Relaxed structures: MgCdTe2

In MgCdTe2, one Mg atom in 8 (site 1 of 2) was replaced by Ga or Ag. All runs used one cell of 32 atoms, in which the atoms and the lattice relaxed.

MgCdTe2 (R3m), relaxed in r2SCAN:
{"group": "R3m", "cell": {"a": 4.608, "c": 45.052}, "sites": [["Cd", "3a", 0, 0, 0.5004], ["Cd", "3a", 0, 0, 0.7493], ["Mg", "3a", 0, 0, 0.2508], ["Mg", "3a", 0, 0, 0.9997], ["Te", "3a", 0, 0, 0.1887], ["Te", "3a", 0, 0, 0.4375], ["Te", "3a", 0, 0, 0.6862], ["Te", "3a", 0, 0, 0.9375]]}

MgCdTe2 (R3m), relaxed in PBEsol:
{"group": "R3m", "cell": {"a": 4.576, "c": 44.701}, "sites": [["Cd", "3a", 0, 0, 0.5002], ["Cd", "3a", 0, 0, 0.7496], ["Mg", "3a", 0, 0, 0.2506], ["Mg", "3a", 0, 0, 0.9999], ["Te", "3a", 0, 0, 0.1882], ["Te", "3a", 0, 0, 0.4374], ["Te", "3a", 0, 0, 0.6866], ["Te", "3a", 0, 0, 0.9375]]}

Ga substituting for Mg (site 1 of 2) in MgCdTe2 (R3m), 1 in 8, spin-polarized, relaxed in r2SCAN:
{"group": "R3m", "cell": {"a": 9.226, "c": 45.022}, "sites": [["Cd", "3a", 0, 0, 0.5007], ["Cd", "3a", 0, 0, 0.7492], ["Cd", "9b", 0.0002, 0.5001, 0.5003], ["Cd", "9b", 0.167, 0.3341, 0.0827], ["Ga", "3a", 0, 0, 0.0006], ["Mg", "3a", 0, 0, 0.2506], ["Mg", "9b", 0.1668, 0.3336, 0.5842], ["Mg", "9b", 0.167, 0.3341, 0.3328], ["Te", "3a", 0, 0, 0.1885], ["Te", "3a", 0, 0, 0.4378], ["Te", "3a", 0, 0, 0.686], ["Te", "3a", 0, 0, 0.9379], ["Te", "9b", 0.0001, 0.5001, 0.9373], ["Te", "9b", 0.1667, 0.3333, 0.7706], ["Te", "9b", 0.167, 0.334, 0.5221], ["Te", "9b", 0.1684, 0.3368, 0.0195]]}

Ga substituting for Mg (site 1 of 2) in MgCdTe2 (R3m), 1 in 8, spin-polarized, relaxed in PBEsol:
{"group": "R3m", "cell": {"a": 9.16, "c": 44.661}, "sites": [["Cd", "3a", 0, 0, 0.2505], ["Cd", "3a", 0, 0, 0.4994], ["Cd", "9b", 0.0002, 0.5001, 0.2503], ["Cd", "9b", 0.1668, 0.3336, 0.8331], ["Ga", "3a", 0, 0, 0.9991], ["Mg", "3a", 0, 0, 0.7497], ["Mg", "9b", 0.0005, 0.5002, 0.7493], ["Mg", "9b", 0.0009, 0.5005, 0.0005], ["Te", "3a", 0, 0, 0.0614], ["Te", "3a", 0, 0, 0.3135], ["Te", "3a", 0, 0, 0.5624], ["Te", "3a", 0, 0, 0.8121], ["Te", "9b", 0.0006, 0.5003, 0.3136], ["Te", "9b", 0.0007, 0.5004, 0.8117], ["Te", "9b", 0.1667, 0.3335, 0.896], ["Te", "9b", 0.1668, 0.3336, 0.3961]]}

Ag substituting for Mg (site 1 of 2) in MgCdTe2 (R3m), 1 in 8, spin-polarized, relaxed in r2SCAN:
{"group": "R3m", "cell": {"a": 9.179, "c": 45.24}, "sites": [["Ag", "3a", 0, 0, 0.0012], ["Cd", "3a", 0, 0, 0.2508], ["Cd", "3a", 0, 0, 0.4998], ["Cd", "9b", 0.0001, 0.5, 0.2516], ["Cd", "9b", 0.0001, 0.5001, 0.4996], ["Mg", "3a", 0, 0, 0.7488], ["Mg", "9b", 0, 0.5, 0.0003], ["Mg", "9b", 0.0023, 0.5012, 0.749], ["Te", "3a", 0, 0, 0.0629], ["Te", "3a", 0, 0, 0.3134], ["Te", "3a", 0, 0, 0.5623], ["Te", "3a", 0, 0, 0.8109], ["Te", "9b", 0.0005, 0.5003, 0.0623], ["Te", "9b", 0.0007, 0.5003, 0.5623], ["Te", "9b", 0.1669, 0.3338, 0.1445], ["Te", "9b", 0.1671, 0.3343, 0.6469]]}

Ag substituting for Mg (site 1 of 2) in MgCdTe2 (R3m), 1 in 8, spin-polarized, relaxed in PBEsol:
{"group": "R3m", "cell": {"a": 9.103, "c": 44.897}, "sites": [["Ag", "3a", 0, 0, 0.9987], ["Cd", "3a", 0, 0, 0.4999], ["Cd", "3a", 0, 0, 0.7495], ["Cd", "9b", 0.1667, 0.3334, 0.0818], ["Cd", "9b", 0.1667, 0.3335, 0.8335], ["Mg", "3a", 0, 0, 0.251], ["Mg", "9b", 0.001, 0.5005, 0], ["Mg", "9b", 0.168, 0.336, 0.5841], ["Te", "3a", 0, 0, 0.1887], ["Te", "3a", 0, 0, 0.4375], ["Te", "3a", 0, 0, 0.6871], ["Te", "3a", 0, 0, 0.9377], ["Te", "9b", 0.0005, 0.5002, 0.1883], ["Te", "9b", 0.0051, 0.5026, 0.6867], ["Te", "9b", 0.167, 0.334, 0.2711], ["Te", "9b", 0.1671, 0.3342, 0.7711]]}
